Relaxed structures: CsAg3S2

In CsAg3S2, every Ag atom was replaced by Na or Cu. Each began in the structure of CsAg3S2, and the atoms and the lattice relaxed within its symmetry.

CsCu3S2 (C2/m), relaxed in PBEsol:
{"group": "C2/m", "cell": {"a": 14.447, "b": 3.856, "c": 8.654, "beta": 110.82}, "sites": [["Cs", "4i", 0.1391, 0, 0.045], ["Cu", "4i", 0.0609, 0, 0.4096], ["Cu", "4i", 0.0889, 0.5, 0.6268], ["Cu", "4i", 0.1895, 0.5, 0.4297], ["S", "4i", 0.0266, 0.5, 0.2531], ["S", "4i", 0.1866, 0, 0.665]]}

CsNa3S2 (C2/m), held on the lattice of CsAg3S2, relaxed in PBEsol:
{"group": "C2/m", "cell": {"a": 15.816, "b": 4.247, "c": 8.972, "beta": 112.92}, "sites": [["Cs", "4i", 0.1283, 0, 0.078], ["Na", "4i", 0.0192, 0, 0.3696], ["Na", "4i", 0.1396, 0.5, 0.7646], ["Na", "4i", 0.1752, 0.5, 0.4501], ["S", "4i", 0.0146, 0.5, 0.2059], ["S", "4i", 0.1833, 0, 0.6485]]}
